Relaxed structures: AuSnBi

The crystal structure of AuSnBi was changed from I4mm to F-43m or R-3m. The composition was held, and the atoms and the lattice relaxed within each structure's symmetry.

AuSnBi (I4mm), unstable to distortion according to a learned potential, relaxed in r2SCAN+rVV10 (our DFT code):
{"group": "I4mm", "cell": {"a": 3.4, "c": 12.9}, "sites": [["Au", "2a", 0, 0, 0.0042], ["Bi", "2a", 0, 0, 0.3471], ["Sn", "2a", 0, 0, 0.6339]]}

AuSnBi (I4mm), unstable to distortion according to a learned potential, relaxed in rVV10 (our DFT code):
{"group": "I4mm", "cell": {"a": 3.512, "c": 12.931}, "sites": [["Au", "2a", 0, 0, 0.0032], ["Bi", "2a", 0, 0, 0.3467], ["Sn", "2a", 0, 0, 0.6353]]}

AuSnBi (I4mm), unstable to distortion according to a learned potential, relaxed in rev-vdW-DF2 (VASP):
{"group": "I4mm", "cell": {"a": 3.45, "c": 12.709}, "sites": [["Au", "2a", 0, 0, 0.0032], ["Bi", "2a", 0, 0, 0.3463], ["Sn", "2a", 0, 0, 0.6357]]}

AuSnBi (I4mm), unstable to distortion according to a learned potential, relaxed in BEEF-vdW (VASP):
{"group": "I4mm", "cell": {"a": 3.511, "c": 13.025}, "sites": [["Au", "2a", 0, 0, 0.0034], ["Bi", "2a", 0, 0, 0.3465], ["Sn", "2a", 0, 0, 0.6353]]}

AuSnBi (F-43m), relaxed in rVV10 (our DFT code):
{"group": "F-43m", "cell": {"a": 7.013}, "sites": [["Au", "4a", 0, 0, 0], ["Bi", "4d", 0.25, 0.25, 0.75], ["Sn", "4c", 0.25, 0.25, 0.25]]}

AuSnBi (F-43m), relaxed in rev-vdW-DF2 (VASP):
{"group": "F-43m", "cell": {"a": 6.897}, "sites": [["Au", "4a", 0, 0, 0], ["Bi", "4d", 0.25, 0.25, 0.75], ["Sn", "4c", 0.25, 0.25, 0.25]]}

AuSnBi (F-43m), relaxed in BEEF-vdW (VASP):
{"group": "F-43m", "cell": {"a": 7.034}, "sites": [["Au", "4a", 0, 0, 0], ["Bi", "4d", 0.25, 0.25, 0.75], ["Sn", "4c", 0.25, 0.25, 0.25]]}

AuSnBi (R-3m), relaxed in rVV10 (our DFT code):
{"group": "R-3m", "cell": {"a": 4.551, "c": 30.085}, "sites": [["Au", "6c", 0, 0, 0.1947], ["Bi", "6c", 0, 0, 0.3006], ["Sn", "6c", 0, 0, 0.0999]]}

AuSnBi (R-3m), relaxed in rev-vdW-DF2 (VASP):
{"group": "R-3m", "cell": {"a": 4.452, "c": 29.778}, "sites": [["Au", "6c", 0, 0, 0.1939], ["Bi", "6c", 0, 0, 0.2994], ["Sn", "6c", 0, 0, 0.0995]]}

AuSnBi (R-3m), relaxed in BEEF-vdW (VASP):
{"group": "R-3m", "cell": {"a": 4.662, "c": 29.458}, "sites": [["Au", "6c", 0, 0, 0.1909], ["Bi", "6c", 0, 0, 0.293], ["Sn", "6c", 0, 0, 0.0953]]}
